Relaxed structures: NiCl2

In NiCl2, one Ni atom in 18 was replaced by Al or Sb. All runs used one cell of 54 atoms, in which the atoms and the lattice relaxed.

Al substituting for Ni in NiCl2 (P63mc), 1 in 18, spin-polarized, relaxed in r2SCAN+rVV10:
{"group": "P3m1", "cell": {"a": 10.358, "c": 11.456}, "sites": [["Al", "1a", 0, 0, 0], ["Cl", "1a", 0, 0, 0.3853], ["Cl", "1b", "1/3", "2/3", 0.3851], ["Cl", "1c", "2/3", "1/3", 0.3847], ["Cl", "3d", 0.1066, 0.2132, 0.8844], ["Cl", "3d", 0.1113, 0.5556, 0.8814], ["Cl", "3d", 0.2132, 0.1066, 0.1157], ["Cl", "3d", 0.2221, 0.4443, 0.6152], ["Cl", "3d", 0.2224, 0.1112, 0.6151], ["Cl", "3d", 0.2225, 0.4451, 0.1121], ["Cl", "3d", 0.445, 0.2225, 0.8879], ["Cl", "3d", 0.5556, 0.1112, 0.6149], ["Cl", "3d", 0.5557, 0.1114, 0.1187], ["Cl", "6e", 0.0001, 0.3332, 0.3848], ["Ni", "1b", "1/3", "2/3", 0.996], ["Ni", "1c", "2/3", "1/3", 0.004], ["Ni", "3d", 0.111, 0.5555, 0.5], ["Ni", "3d", 0.1112, 0.2224, 0.5001], ["Ni", "3d", 0.4447, 0.2223, 0.4998], ["Ni", "6e", 0.3377, 0, 0]]}

Al substituting for Ni in NiCl2 (P63mc), 1 in 18, spin-polarized, relaxed in rVV10:
{"group": "P3m1", "cell": {"a": 10.521, "c": 11.312}, "sites": [["Al", "1a", 0, 0, 0.0001], ["Cl", "1a", 0, 0, 0.3837], ["Cl", "1b", "1/3", "2/3", 0.3829], ["Cl", "1c", "2/3", "1/3", 0.3825], ["Cl", "3d", 0.1062, 0.2125, 0.8818], ["Cl", "3d", 0.1108, 0.5554, 0.8793], ["Cl", "3d", 0.2125, 0.1062, 0.1184], ["Cl", "3d", 0.2221, 0.4443, 0.6174], ["Cl", "3d", 0.2224, 0.4448, 0.1138], ["Cl", "3d", 0.2227, 0.1113, 0.6172], ["Cl", "3d", 0.4448, 0.2224, 0.8862], ["Cl", "3d", 0.5555, 0.111, 0.1207], ["Cl", "3d", 0.5556, 0.1112, 0.6171], ["Cl", "6e", 0.0001, 0.3332, 0.3826], ["Ni", "1b", "1/3", "2/3", 0.9957], ["Ni", "1c", "2/3", "1/3", 0.0041], ["Ni", "3d", 0.111, 0.5555, 0.4999], ["Ni", "3d", 0.1112, 0.2224, 0.5002], ["Ni", "3d", 0.4447, 0.2223, 0.4997], ["Ni", "6e", 0.3373, 0, 0]]}

Sb substituting for Ni in NiCl2 (P63mc), 1 in 18, spin-polarized, relaxed in r2SCAN+rVV10:
{"group": "P3m1", "cell": {"a": 10.445, "c": 11.499}, "sites": [["Cl", "1a", 0, 0, 0.3859], ["Cl", "1b", "1/3", "2/3", 0.3856], ["Cl", "1c", "2/3", "1/3", 0.386], ["Cl", "3d", 0.112, 0.556, 0.8821], ["Cl", "3d", 0.1205, 0.2409, 0.8745], ["Cl", "3d", 0.2222, 0.1111, 0.6138], ["Cl", "3d", 0.2224, 0.4449, 0.6133], ["Cl", "3d", 0.2228, 0.4457, 0.1119], ["Cl", "3d", 0.2422, 0.1211, 0.1261], ["Cl", "3d", 0.4457, 0.2229, 0.8882], ["Cl", "3d", 0.5556, 0.1111, 0.6139], ["Cl", "3d", 0.556, 0.1121, 0.118], ["Cl", "6e", 0.0001, 0.3334, 0.3863], ["Ni", "1b", "1/3", "2/3", 0.9966], ["Ni", "1c", "2/3", "1/3", 0.0035], ["Ni", "3d", 0.1112, 0.5556, 0.4996], ["Ni", "3d", 0.1113, 0.2226, 0.4999], ["Ni", "3d", 0.4448, 0.2224, 0.5], ["Ni", "6e", 0.3417, 0, 0.0001], ["Sb", "1a", 0, 0, 0.0009]]}

Sb substituting for Ni in NiCl2 (P63mc), 1 in 18, spin-polarized, relaxed in rVV10:
{"group": "P3m1", "cell": {"a": 10.612, "c": 11.349}, "sites": [["Cl", "1a", 0, 0, 0.3838], ["Cl", "1b", "1/3", "2/3", 0.3831], ["Cl", "1c", "2/3", "1/3", 0.3839], ["Cl", "3d", 0.1118, 0.5559, 0.8802], ["Cl", "3d", 0.1206, 0.2413, 0.8716], ["Cl", "3d", 0.2221, 0.1111, 0.6159], ["Cl", "3d", 0.2226, 0.4452, 0.6153], ["Cl", "3d", 0.2228, 0.4456, 0.1141], ["Cl", "3d", 0.2427, 0.1214, 0.129], ["Cl", "3d", 0.4456, 0.2228, 0.8859], ["Cl", "3d", 0.5556, 0.1113, 0.6162], ["Cl", "3d", 0.5559, 0.1118, 0.1198], ["Cl", "6e", 0.0002, 0.3336, 0.3844], ["Ni", "1b", "1/3", "2/3", 0.9969], ["Ni", "1c", "2/3", "1/3", 0.003], ["Ni", "3d", 0.1112, 0.5556, 0.4996], ["Ni", "3d", 0.1113, 0.2227, 0.4999], ["Ni", "3d", 0.4448, 0.2224, 0.5002], ["Ni", "6e", 0.3415, 0, 0.9999], ["Sb", "1a", 0, 0, 0.001]]}
